Relaxed structures: GaAl3P2As2

In GaAl3P2As2, every Ga atom was replaced by B or In. Each began in the structure of GaAl3P2As2, and the atoms and the lattice relaxed within its symmetry.

GaAl3P2As2 (P3m1), relaxed in PBEsol (VASP):
{"group": "P3m1", "cell": {"a": 3.929, "c": 12.919}, "sites": [["Al", "1b", "1/3", "2/3", 0.4925], ["Al", "1c", "2/3", "1/3", 0.2497], ["Al", "1c", "2/3", "1/3", 0.7502], ["As", "1b", "1/3", "2/3", 0.6832], ["As", "1c", "2/3", "1/3", 0.9409], ["Ga", "1b", "1/3", "2/3", 0.0081], ["P", "1b", "1/3", "2/3", 0.1913], ["P", "1c", "2/3", "1/3", 0.4341]]}

GaAl3P2As2 (P3m1), relaxed in r2SCAN+D3(BJ) (GPAW):
{"group": "P3m1", "cell": {"a": 3.919, "c": 12.901}, "sites": [["Al", "1b", "1/3", "2/3", 0.4931], ["Al", "1c", "2/3", "1/3", 0.2501], ["Al", "1c", "2/3", "1/3", 0.7498], ["As", "1b", "1/3", "2/3", 0.6834], ["As", "1c", "2/3", "1/3", 0.9399], ["Ga", "1b", "1/3", "2/3", 0.0075], ["P", "1b", "1/3", "2/3", 0.1917], ["P", "1c", "2/3", "1/3", 0.4344]]}

GaAl3P2As2 (P3m1), relaxed in optB88-vdW (CP2K):
{"group": "P3m1", "cell": {"a": 3.965, "c": 13.073}, "sites": [["Al", "1b", "1/3", "2/3", 0.4923], ["Al", "1c", "2/3", "1/3", 0.2505], ["Al", "1c", "2/3", "1/3", 0.7492], ["As", "1b", "1/3", "2/3", 0.6827], ["As", "1c", "2/3", "1/3", 0.9395], ["Ga", "1b", "1/3", "2/3", 0.0091], ["P", "1b", "1/3", "2/3", 0.1929], ["P", "1c", "2/3", "1/3", 0.4338]]}

BAl3P2As2 (P3m1), relaxed in r2SCAN+D3(BJ) (GPAW):
{"group": "P3m1", "cell": {"a": 3.763, "c": 12.575}, "sites": [["Al", "1b", "1/3", "2/3", 0.4933], ["Al", "1c", "2/3", "1/3", 0.2391], ["Al", "1c", "2/3", "1/3", 0.7623], ["As", "1b", "1/3", "2/3", 0.6869], ["As", "1c", "2/3", "1/3", 0.9582], ["B", "1b", "1/3", "2/3", 0.0127], ["P", "1b", "1/3", "2/3", 0.1708], ["P", "1c", "2/3", "1/3", 0.4266]]}

BAl3P2As2 (P3m1), relaxed in optB88-vdW (CP2K):
{"group": "P3m1", "cell": {"a": 3.808, "c": 12.681}, "sites": [["Al", "1b", "1/3", "2/3", 0.4922], ["Al", "1c", "2/3", "1/3", 0.2386], ["Al", "1c", "2/3", "1/3", 0.762], ["As", "1b", "1/3", "2/3", 0.6868], ["As", "1c", "2/3", "1/3", 0.9585], ["B", "1b", "1/3", "2/3", 0.0141], ["P", "1b", "1/3", "2/3", 0.1717], ["P", "1c", "2/3", "1/3", 0.4262]]}

InAl3P2As2 (P3m1), relaxed in PBEsol (VASP):
{"group": "P3m1", "cell": {"a": 3.999, "c": 13.194}, "sites": [["Al", "1b", "1/3", "2/3", 0.4928], ["Al", "1c", "2/3", "1/3", 0.2572], ["Al", "1c", "2/3", "1/3", 0.7424], ["As", "1b", "1/3", "2/3", 0.6798], ["As", "1c", "2/3", "1/3", 0.9279], ["In", "1b", "1/3", "2/3", 0.0097], ["P", "1b", "1/3", "2/3", 0.2025], ["P", "1c", "2/3", "1/3", 0.4378]]}

InAl3P2As2 (P3m1), relaxed in r2SCAN+D3(BJ) (GPAW):
{"group": "P3m1", "cell": {"a": 3.986, "c": 13.173}, "sites": [["Al", "1b", "1/3", "2/3", 0.4935], ["Al", "1c", "2/3", "1/3", 0.2574], ["Al", "1c", "2/3", "1/3", 0.7424], ["As", "1b", "1/3", "2/3", 0.68], ["As", "1c", "2/3", "1/3", 0.9273], ["In", "1b", "1/3", "2/3", 0.0093], ["P", "1b", "1/3", "2/3", 0.2022], ["P", "1c", "2/3", "1/3", 0.4379]]}

InAl3P2As2 (P3m1), relaxed in optB88-vdW (CP2K):
{"group": "P3m1", "cell": {"a": 4.033, "c": 13.379}, "sites": [["Al", "1b", "1/3", "2/3", 0.493], ["Al", "1c", "2/3", "1/3", 0.2582], ["Al", "1c", "2/3", "1/3", 0.7418], ["As", "1b", "1/3", "2/3", 0.6792], ["As", "1c", "2/3", "1/3", 0.9263], ["In", "1b", "1/3", "2/3", 0.0102], ["P", "1b", "1/3", "2/3", 0.2039], ["P", "1c", "2/3", "1/3", 0.4375]]}

InAl3P2As2 (P3m1), held on the lattice of GaAl3P2As2, relaxed in PBEsol (VASP):
{"group": "P3m1", "cell": {"a": 3.929, "c": 12.919}, "sites": [["Al", "1b", "1/3", "2/3", 0.4922], ["Al", "1c", "2/3", "1/3", 0.257], ["Al", "1c", "2/3", "1/3", 0.7418], ["As", "1b", "1/3", "2/3", 0.6795], ["As", "1c", "2/3", "1/3", 0.9273], ["In", "1b", "1/3", "2/3", 0.0105], ["P", "1b", "1/3", "2/3", 0.2033], ["P", "1c", "2/3", "1/3", 0.4382]]}

InAl3P2As2 (P3m1), held on the lattice of GaAl3P2As2, relaxed in r2SCAN+D3(BJ) (GPAW):
{"group": "P3m1", "cell": {"a": 3.919, "c": 12.901}, "sites": [["Al", "1b", "1/3", "2/3", 0.493], ["Al", "1c", "2/3", "1/3", 0.2573], ["Al", "1c", "2/3", "1/3", 0.7418], ["As", "1b", "1/3", "2/3", 0.6798], ["As", "1c", "2/3", "1/3", 0.9268], ["In", "1b", "1/3", "2/3", 0.01], ["P", "1b", "1/3", "2/3", 0.203], ["P", "1c", "2/3", "1/3", 0.4383]]}

InAl3P2As2 (P3m1), held on the lattice of GaAl3P2As2, relaxed in optB88-vdW (CP2K):
{"group": "P3m1", "cell": {"a": 3.965, "c": 13.073}, "sites": [["Al", "1b", "1/3", "2/3", 0.4925], ["Al", "1c", "2/3", "1/3", 0.2579], ["Al", "1c", "2/3", "1/3", 0.7411], ["As", "1b", "1/3", "2/3", 0.6791], ["As", "1c", "2/3", "1/3", 0.9258], ["In", "1b", "1/3", "2/3", 0.0109], ["P", "1b", "1/3", "2/3", 0.2046], ["P", "1c", "2/3", "1/3", 0.438]]}
